Trigonal NiTe2O6F2 from first principles

NiTe2O6F2 was modelled from PtS2O6F2 (P-3) by replacing S by Te, then replacing Pt by Ni.

Method
Structure relaxed by r2SCAN+rVV10 in the program VASP. Also run on that structure: the hybrid HSE06 (VASP). Relaxed separately: rev-vdW-DF2 (VASP).

Computing times, on virtual CPUs of a shared AMD EPYC server
Method | k-points | One run
r2SCAN+rVV10 (VASP) | 6×6×5 | not given
rev-vdW-DF2 (VASP) | 6×6×5 | not given
HSE06 (VASP) | 3×3×3 | not given
PBEsol+DMFT (w2dynamics) | 8×8×6 | 14 min on 8 CPUs
One run is the wall time to compute the 11-atom cell from scratch, at fixed geometry with those k-points, plus any analysis of its bands, orbitals and charges, which differs between methods. DMFT's k-points and times are for primitive cells, which can have fewer atoms, and one run covers its bands and all the iterations of its loop.

Spin-orbit coupling is left out of the properties listed below, though the crystal holds Te. The spins were started parallel, and another order may lie lower.

Structure
The crystal is trigonal (P-3). Its primitive cell in POSCAR format:
NiTe2O6F2
1.0
5.3802 0 0
-2.6901 4.6594 0
0 0 5.5912
O F Te Ni
6 2 2 1
Direct
0.9512 0.3163 0.1534
0.0488 0.6837 0.8466
0.6837 0.6349 0.1534
0.3163 0.3651 0.8466
0.3651 0.0488 0.1534
0.6349 0.9512 0.8466
0.3333 0.6667 0.4108
0.6667 0.3333 0.5892
0.3333 0.6667 0.0734
0.6667 0.3333 0.9266
0 0 0

Ni has 6 O at 2.04 Å; Te has 1 F at 1.89 and 6 O at 2.02 to 2.03 Å.

Properties
Property | Method and value
Band gap (eV) | r2SCAN+rVV10 gives 0.98, HSE06 gives 2.38, rev-vdW-DF2 gives 0.00
Formation energy (eV/atom) | r2SCAN+rVV10 gives −1.162, rev-vdW-DF2 gives −1.026
Spin moment per atom (μB) | r2SCAN+rVV10 gives 0.18, HSE06 gives 0.18, rev-vdW-DF2 gives 0.18
Volume per atom (Å³) | r2SCAN+rVV10 gives 12.74, rev-vdW-DF2 gives 13.24
Harmonic-mean electron mass (m_e) | r2SCAN+rVV10 gives 0.542

In r2SCAN+rVV10 the valence edge is mainly O p and Ni d; the conduction edge is mainly O p and Te s. Dynamical mean-field theory (PBEsol+DMFT in w2dynamics; U = 8.9 eV and J = 0.93 eV on Ni d; a static U of 12 eV on F p and 8 eV on O p and 2 eV on Te p) describes the paramagnet at 600 K. Such results depend on U and J, and a gap is typically 0.6 eV off. The paramagnet is an insulator, whose states are 53% Ni d just below the gap and 1% just above. It has a gap of about 1.6 eV and unscreened d moments of up to 1.8 μB.